Relaxed structures: VW5Mo6

In VW5Mo6, one Mo atom in 12 (next to 2 V and 6 W) was replaced by Nb, Re or Pb. All runs used one cell of 24 atoms, in which the atoms and the lattice relaxed.

VW5Mo6 (started in Immm), relaxed in HSE06:
{"group": "C2/m", "cell": {"a": 7.676, "b": 13.283, "c": 4.434, "beta": 125.21}, "sites": [["Mo", "4i", 0.2472, 0, 0.7473], ["Mo", "8j", 0.2486, 0.1657, 0.2486], ["V", "2a", 0, 0, 0], ["W", "2d", 0, 0.5, 0.5], ["W", "4g", 0, 0.3336, 0], ["W", "4h", 0, 0.1661, 0.5]]}

Nb substituting for Mo (next to 2 V and 6 W) in VW5Mo6 (Immm), 1 in 12, relaxed in r2SCAN:
24
Lattice="4.4576 6.3028 0 4.458 -6.3031 0 -2.2288 -3.1514 -6.6793" pbc="T T T"
W 4.456 -6.3 -4.453
Mo 2.233 -4.72 -4.458
W 4.459 -3.156 -4.457
Mo 2.23 -1.584 -4.464
Mo 6.686 -1.584 -4.463
Mo 2.225 1.582 -4.458
W -0.001 -3.139 -4.445
W 4.46 -0.012 -4.445
Mo 4.457 -4.736 -2.216
W 2.231 -3.163 -2.235
W 6.685 -3.148 -2.227
Mo -0.004 -1.569 -2.222
Mo 4.462 -1.569 -2.221
W 2.227 0.012 -2.234
W 6.688 -0.004 -2.222
Mo 4.459 1.567 -2.215
W 4.475 -3.161 0
Nb 2.229 -1.558 0
Mo 6.687 -1.56 0
V 4.481 0.01 0
V 8.893 0.008 0
Mo 2.229 1.57 0
Mo 6.687 1.555 0
W 4.441 3.14 0

Nb substituting for Mo (next to 2 V and 6 W) in VW5Mo6 (Immm), 1 in 12, relaxed in PBEsol (doubtful: it relaxed to a cell whose proportions differ from the given one's by over 8%):
24
Lattice="4.4331 6.2689 0 4.4236 -6.2622 0 -2.2166 -3.1344 -6.6424" pbc="T T T"
W 4.422 -6.259 -4.43
Mo 2.215 -4.689 -4.434
W -0.004 -3.122 -4.421
W 4.427 -3.133 -4.432
Mo 2.214 -1.574 -4.441
Mo 6.641 -1.571 -4.441
W 4.43 -0.007 -4.423
Mo 2.211 1.575 -4.433
Mo 4.424 -4.705 -2.202
W 2.214 -3.142 -2.22
W 6.638 -3.124 -2.213
Mo -0.006 -1.559 -2.209
Mo 4.431 -1.554 -2.209
W 2.213 0.012 -2.221
W 6.644 0.001 -2.21
Mo 4.43 1.56 -2.202
W 4.441 -3.138 0
Nb 2.213 -1.545 0
Mo 6.642 -1.543 0
V 4.449 0.012 0
V 8.836 0.015 0
Mo 6.643 1.549 0
Mo 2.216 1.562 0
W 4.416 3.126 0

Nb substituting for Mo (next to 2 V and 6 W) in VW5Mo6 (Immm), 1 in 12, relaxed in HSE06:
24
Lattice="4.4412 6.2791 0 4.4464 -6.2828 0 -2.2206 -3.1396 -6.6548" pbc="T T T"
W 4.444 -6.28 -4.435
Mo 2.227 -4.704 -4.444
W 0 -3.126 -4.427
W 4.446 -3.147 -4.441
Mo 2.223 -1.58 -4.45
Mo 6.665 -1.582 -4.447
W 4.446 -0.015 -4.427
Mo 2.218 1.577 -4.444
Mo 4.445 -4.722 -2.207
W 2.226 -3.154 -2.228
W 6.665 -3.14 -2.219
Mo -0.003 -1.563 -2.211
Mo 4.448 -1.564 -2.211
W 2.22 0.013 -2.228
W 6.667 -0.007 -2.214
Mo 4.444 1.559 -2.205
W 4.464 -3.153 0
Nb 2.222 -1.55 0
Mo 6.667 -1.555 0
V 4.469 0.009 0
V 8.863 0.006 0
Mo 6.665 1.545 0
Mo 2.221 1.56 0
W 4.424 3.127 0

Re substituting for Mo (next to 2 V and 6 W) in VW5Mo6 (Immm), 1 in 12, relaxed in r2SCAN:
24
Lattice="4.4461 6.2869 0 4.4454 -6.2864 0 -2.2231 -3.1435 -6.6608" pbc="T T T"
Mo 2.217 -4.708 -4.46
W 0.001 -3.146 -4.45
W 4.445 -3.14 -4.451
Mo 2.222 -1.578 -4.451
Mo 2.229 1.582 -4.461
Mo 6.669 -1.578 -4.447
W 0.001 -0.003 -4.449
W 4.445 0.002 -4.447
Mo 4.446 -4.722 -2.214
W 2.222 -3.141 -2.214
Mo 0.006 -1.561 -2.2
Mo 4.44 -1.565 -2.2
W 2.224 -0.002 -2.211
W 6.668 0.003 -2.21
Mo 4.445 1.565 -2.21
W 2.224 3.141 -2.212
W 4.441 -3.143 0
Re 2.223 -1.555 0
Mo 6.668 -1.557 0
V 0.008 -0.001 0
V 4.438 -0.003 0
Mo 2.222 1.543 0
Mo 6.67 1.566 0
W 4.45 3.146 0

Re substituting for Mo (next to 2 V and 6 W) in VW5Mo6 (Immm), 1 in 12, relaxed in PBEsol (doubtful: it relaxed to a cell whose proportions differ from the given one's by over 8%):
24
Lattice="4.4172 6.2507 0 4.4185 -6.2516 0 -2.2086 -3.1253 -6.6263" pbc="T T T"
Mo 2.204 -4.681 -4.438
W 0.001 -3.127 -4.425
W 4.417 -3.124 -4.426
Mo 2.209 -1.571 -4.428
Mo 6.627 -1.571 -4.424
W 0.001 -0.002 -4.426
W 4.417 0.001 -4.424
Mo 2.214 1.574 -4.439
Mo 4.419 -4.697 -2.202
W 2.208 -3.124 -2.203
Mo 0.005 -1.551 -2.187
Mo 4.413 -1.556 -2.188
W 2.21 -0.002 -2.202
W 6.626 0.002 -2.2
Mo 4.417 1.555 -2.198
W 2.209 3.123 -2.2
W 4.416 -3.127 0
Re 2.209 -1.545 0
Mo 6.627 -1.548 0
V 0.006 0 0
V 4.411 -0.002 0
Mo 2.208 1.532 0
Mo 6.627 1.553 0
W 4.42 3.126 0

Re substituting for Mo (next to 2 V and 6 W) in VW5Mo6 (Immm), 1 in 12, relaxed in HSE06:
24
Lattice="4.428 6.264 0 4.4316 -6.2665 0 -2.214 -3.132 -6.6388" pbc="T T T"
Mo 2.21 -4.692 -4.448
W 0.002 -3.135 -4.435
W 4.43 -3.131 -4.437
Mo 2.215 -1.575 -4.439
Mo 6.646 -1.576 -4.434
W 0.001 -0.003 -4.433
W 4.429 0 -4.43
Mo 2.221 1.577 -4.448
Mo 4.432 -4.708 -2.205
W 2.215 -3.132 -2.209
Mo 0.007 -1.555 -2.191
Mo 4.424 -1.56 -2.191
W 2.216 -0.003 -2.203
W 6.644 0.001 -2.202
Mo 4.429 1.557 -2.2
W 2.215 3.129 -2.205
W 4.426 -3.133 0
Mo 6.645 -1.552 0
Re 2.216 -1.549 0
V 0.009 -0.001 0
V 4.421 -0.004 0
Mo 2.213 1.535 0
Mo 6.645 1.557 0
W 4.433 3.134 0

Pb substituting for Mo (next to 2 V and 6 W) in VW5Mo6 (Immm), 1 in 12, relaxed in r2SCAN:
24
Lattice="4.4674 6.3297 0 4.4657 -6.3285 0 -2.2337 -3.1649 -6.7193" pbc="T T T"
W 4.46 -6.32 -4.481
Mo 2.226 -4.753 -4.501
W 4.471 -3.176 -4.479
Mo 2.236 -1.596 -4.496
Mo 6.697 -1.591 -4.459
Mo 2.242 1.593 -4.506
W -0.006 -3.103 -4.393
W 4.476 -0.053 -4.43
Mo 4.463 -4.756 -2.26
W 2.242 -3.218 -2.29
W 2.228 0.062 -2.326
W 6.693 -3.156 -2.238
Mo 0.008 -1.572 -2.214
Mo 4.459 -1.588 -2.218
W 6.704 -0.011 -2.24
Mo 4.47 1.569 -2.223
W 4.541 -3.225 0
Mo 6.698 -1.565 0
Pb 2.232 -1.506 0
V 4.565 0.041 0
V 8.823 0.051 0
Mo 2.227 1.552 0
Mo 6.707 1.58 0
W 4.397 3.11 0

Pb substituting for Mo (next to 2 V and 6 W) in VW5Mo6 (Immm), 1 in 12, relaxed in PBEsol (doubtful: it relaxed to a cell whose proportions differ from the given one's by over 8%):
24
Lattice="4.4413 6.2945 0 4.4399 -6.2935 0 -2.2206 -3.1472 -6.6799" pbc="T T T"
W 4.434 -6.286 -4.456
Mo 2.215 -4.726 -4.472
W 4.444 -3.159 -4.452
Mo 2.224 -1.588 -4.471
Mo 2.226 1.585 -4.479
W -0.006 -3.086 -4.366
Mo 6.658 -1.584 -4.435
W 4.45 -0.053 -4.406
W 2.229 -3.2 -2.274
W 2.214 0.061 -2.314
Mo 4.437 -4.731 -2.244
W 6.655 -3.139 -2.224
Mo 0.006 -1.562 -2.201
Mo 4.436 -1.579 -2.208
W 6.665 -0.011 -2.228
Mo 4.444 1.559 -2.209
W 4.512 -3.208 0
Mo 6.659 -1.556 0
Pb 2.221 -1.493 0
V 4.542 0.042 0
V 8.772 0.052 0
Mo 2.216 1.543 0
Mo 6.665 1.565 0
W 4.372 3.094 0

Pb substituting for Mo (next to 2 V and 6 W) in VW5Mo6 (Immm), 1 in 12, relaxed in HSE06:
24
Lattice="4.4549 6.3082 0 4.4472 -6.3028 0 -2.2274 -3.1541 -6.6945" pbc="T T T"
W 4.441 -6.294 -4.464
Mo 2.214 -4.732 -4.49
W 4.454 -3.163 -4.462
Mo 2.228 -1.59 -4.484
Mo 2.237 1.589 -4.492
W -0.006 -3.091 -4.377
Mo 6.673 -1.582 -4.442
W 4.46 -0.052 -4.411
Mo 4.446 -4.737 -2.252
W 2.233 -3.206 -2.284
W 2.221 0.063 -2.318
W 6.668 -3.14 -2.231
Mo 0.01 -1.565 -2.202
Mo 4.441 -1.578 -2.204
W 6.681 -0.009 -2.232
Mo 4.455 1.564 -2.211
W 4.525 -3.209 0
Mo 6.675 -1.551 0
Pb 2.22 -1.502 0
V 4.545 0.041 0
V 8.788 0.052 0
Mo 2.219 1.543 0
Mo 6.691 1.579 0
W 4.384 3.098 0
